Relaxed structures: RuCoNiSi6

A uniaxial stress strained RuCoNiSi6 along [0001]. Positive strain is tensile. The atoms and the rest of the lattice relaxed, so that the only stress is the imposed one.

RuCoNiSi6 (P3m1), -0.75% uniaxial strain along [0001], relaxed in PBE (VASP):
{"group": "P3m1", "cell": {"a": 3.849, "c": 9.62}, "sites": [["Co", "1a", 0, 0, 0.0091], ["Ni", "1b", "1/3", "2/3", 0.3252], ["Ru", "1c", "2/3", "1/3", 0.6643], ["Si", "1a", 0, 0, 0.2454], ["Si", "1a", 0, 0, 0.7721], ["Si", "1b", "1/3", "2/3", 0.0793], ["Si", "1b", "1/3", "2/3", 0.5698], ["Si", "1c", "2/3", "1/3", 0.4093], ["Si", "1c", "2/3", "1/3", 0.9255]]}

RuCoNiSi6 (P3m1), -1.5% uniaxial strain along [0001], relaxed in PBE (VASP):
{"group": "P3m1", "cell": {"a": 3.858, "c": 9.548}, "sites": [["Co", "1a", 0, 0, 0.0092], ["Ni", "1b", "1/3", "2/3", 0.3251], ["Ru", "1c", "2/3", "1/3", 0.6643], ["Si", "1a", 0, 0, 0.2466], ["Si", "1a", 0, 0, 0.7707], ["Si", "1b", "1/3", "2/3", 0.0781], ["Si", "1b", "1/3", "2/3", 0.5714], ["Si", "1c", "2/3", "1/3", 0.4086], ["Si", "1c", "2/3", "1/3", 0.926]]}

RuCoNiSi6 (P3m1), -2.25% uniaxial strain along [0001], relaxed in PBE (VASP):
{"group": "P3m1", "cell": {"a": 3.868, "c": 9.475}, "sites": [["Co", "1a", 0, 0, 0.0093], ["Ni", "1b", "1/3", "2/3", 0.3251], ["Ru", "1c", "2/3", "1/3", 0.6643], ["Si", "1a", 0, 0, 0.2477], ["Si", "1a", 0, 0, 0.7693], ["Si", "1b", "1/3", "2/3", 0.0769], ["Si", "1b", "1/3", "2/3", 0.5731], ["Si", "1c", "2/3", "1/3", 0.4078], ["Si", "1c", "2/3", "1/3", 0.9266]]}

RuCoNiSi6 (P3m1), -2.25% uniaxial strain along [0001], other dimensions held, relaxed in PBE (VASP):
{"group": "P3m1", "cell": {"a": 3.839, "c": 9.475}, "sites": [["Co", "1a", 0, 0, 0.0093], ["Ni", "1b", "1/3", "2/3", 0.3251], ["Ru", "1c", "2/3", "1/3", 0.6644], ["Si", "1a", 0, 0, 0.2469], ["Si", "1a", 0, 0, 0.7704], ["Si", "1b", "1/3", "2/3", 0.078], ["Si", "1b", "1/3", "2/3", 0.5714], ["Si", "1c", "2/3", "1/3", 0.4082], ["Si", "1c", "2/3", "1/3", 0.9264]]}
